Orthorhombic MgCdSn2S4 from first principles

MgCdSn2S4 was modelled from MgCdSn2O4 (Amm2; itself made from SnO by substitution) by replacing O by S.

VASP relaxed the cell in PBE, with PBE PAW potentials (Mg, S, Cd, Sn_d), a 520 eV cutoff, Gaussian smearing of 0.1 eV. A copy was also relaxed with the machine-learned potential MACE-MPA-0.

Computing times, on virtual CPUs of a shared server
Method | k-points | One run
PBE (VASP) | 10×6×6 | 4 min on 2 CPUs
MACE-MPA-0 | n/a | under 1 s on 1 CPU
One run is the wall time to compute the 8-atom cell from scratch, at fixed geometry with those k-points, plus any analysis of its bands, orbitals and charges, which differs between methods.

An atom moved by 0.9 Å as the cell relaxed, so its bonds may not be those that it was built with. A machine-learned potential finds that this structure, once disturbed, distorts and gains at least 19 meV per atom. The formation energy's elemental references include the S8 molecule.

The crystal is orthorhombic (Amm2). Its primitive cell in JSON:
{"lattice_angstrom": [[3.7697, 0.0, 0.0], [0.0, 5.4882, 5.6621], [0.0, -5.4882, 5.6621]], "species": ["S", "S", "S", "S", "Mg", "Cd", "Sn", "Sn"], "fractional": [[0.5, 0.7847, 0.3493], [0.0, 0.0313, 0.0313], [0.5, 0.3493, 0.7847], [0.0, 0.3297, 0.3297], [0.5, 0.1749, 0.1749], [0.5, 0.4941, 0.4941], [0.0, 0.1311, 0.705], [0.0, 0.705, 0.1311]]}

Property | PBE | MACE-MPA-0
Band gap (eV) | 1.84 | n/a
Formation energy (eV/atom) | −0.604 | −0.609
Volume per atom (Å³) | 29.29 | 29.51

In PBE the gap is nearly direct; the valence edge is mainly S p and Sn s; the conduction edge is mainly Sn p and S p.

At 0 K, MACE-MPA-0 finds it unstable against strain.